Tetragonal LaZn2AlAs from first principles

This crystal was modelled from LaZn2InAs (P4/nmm; itself made from LaCu2Sn2 by substitution) by replacing In by Al.

Method
Quantum ESPRESSO relaxed the cell in PBE, with GBRV 1.5 ultrasoft PBE pseudopotentials, cutoffs of 60 Ry for the orbitals and 480 Ry for the density, and Gaussian smearing of 0.1 eV. A copy was also relaxed with the machine-learned potential PET-OMat-S and PBEsol (VASP).

Computing times, on virtual CPUs of a shared server
Method | k-points | One run
PBE (Quantum ESPRESSO) | 7×7×4 | 3.6 min on 8 CPUs
PBEsol (VASP) | 7×7×4 | not given
PET-OMat-S | n/a | under 1 s on 1 CPU
One run is the wall time to compute the 10-atom cell from scratch, at fixed geometry with those k-points, plus any analysis of its bands, orbitals and charges, which differs between methods.

The density of states is a broadened average over interpolated bands, and can be 20% or more from the value at the Fermi level itself.

Structure
The crystal is tetragonal (P4/nmm). Its primitive cell in extended XYZ format, in Å:
10
Lattice="4.5667 0 0 0 4.5667 0 0 0 9.9452" pbc="T T T"
Zn 0 2.283 6.222
Zn 2.283 0 3.723
Zn 0 0 0
Zn 2.283 2.283 0
As 2.283 2.283 4.973
As 0 0 4.973
Al 0 2.283 8.691
Al 2.283 0 1.254
La 2.283 0 7.413
La 0 2.283 2.533

Properties
Formation energy (eV/atom): PBE gives −0.461, PET-OMat-S gives −0.466, PBEsol gives −0.468
Volume per atom (Å³): PBE gives 20.74, PET-OMat-S gives 20.74, PBEsol gives 19.80
Bulk modulus (GPa): PET-OMat-S gives 67
Density of states at E_F (states/eV per atom): PBE gives 0.33, PBEsol gives 0.31

It has no band gap in PBE.

Stability
At 0 K, PET-OMat-S finds no imaginary vibration in a supercell of 40 atoms.